Relaxed structures: Ta2WMoSi8

Biaxial strain was applied to Ta2WMoSi8 in the (100) plane. Positive strain is tensile. Indices refer to the conventional cell of the ordered crystal (Cmm2). The atoms and the rest of the lattice relaxed, so that the only stress is the imposed one.

Ta2WMoSi8 (Cmm2), -1% biaxial strain in the (100) plane, relaxed in PBE (VASP):
{"group": "Cmm2", "cell": {"a": 4.627, "b": 7.945, "c": 9.111}, "sites": [["Mo", "2a", 0, 0, 0.0019], ["Si", "4e", 0, 0.1665, 0.2479], ["Si", "4e", 0, 0.1667, 0.7529], ["Si", "4e", 0, 0.333, 0.4978], ["Si", "4e", 0, 0.3335, 0.0014], ["Ta", "2a", 0, 0, 0.5], ["Ta", "2b", 0, 0.5, 0.7498], ["W", "2b", 0, 0.5, 0.2484]]}

Ta2WMoSi8 (Cmm2), -2% biaxial strain in the (100) plane, relaxed in PBE (VASP):
{"group": "Cmm2", "cell": {"a": 4.641, "b": 7.865, "c": 9.019}, "sites": [["Mo", "2a", 0, 0, 0.0019], ["Si", "4e", 0, 0.1667, 0.7529], ["Si", "4e", 0, 0.1668, 0.2479], ["Si", "4e", 0, 0.333, 0.4978], ["Si", "4e", 0, 0.3331, 0.0013], ["Ta", "2a", 0, 0, 0.5001], ["Ta", "2b", 0, 0.5, 0.7497], ["W", "2b", 0, 0.5, 0.2484]]}

Ta2WMoSi8 (Cmm2), -3% biaxial strain in the (100) plane, relaxed in PBE (VASP):
{"group": "Cmm2", "cell": {"a": 4.655, "b": 7.785, "c": 8.927}, "sites": [["Mo", "2a", 0, 0, 0.0018], ["Si", "4e", 0, 0.1667, 0.753], ["Si", "4e", 0, 0.1671, 0.2479], ["Si", "4e", 0, 0.3327, 0.0013], ["Si", "4e", 0, 0.333, 0.4978], ["Ta", "2a", 0, 0, 0.5002], ["Ta", "2b", 0, 0.5, 0.7497], ["W", "2b", 0, 0.5, 0.2484]]}

Ta2WMoSi8 (Cmm2), -3% biaxial strain in the (100) plane, other dimensions held, relaxed in PBE (VASP):
{"group": "Cmm2", "cell": {"a": 4.612, "b": 7.785, "c": 8.927}, "sites": [["Mo", "2a", 0, 0, 0.0018], ["Si", "4e", 0, 0.167, 0.7529], ["Si", "4e", 0, 0.1672, 0.2479], ["Si", "4e", 0, 0.3327, 0.0012], ["Si", "4e", 0, 0.3327, 0.4979], ["Ta", "2a", 0, 0, 0.5001], ["Ta", "2b", 0, 0.5, 0.7497], ["W", "2b", 0, 0.5, 0.2485]]}
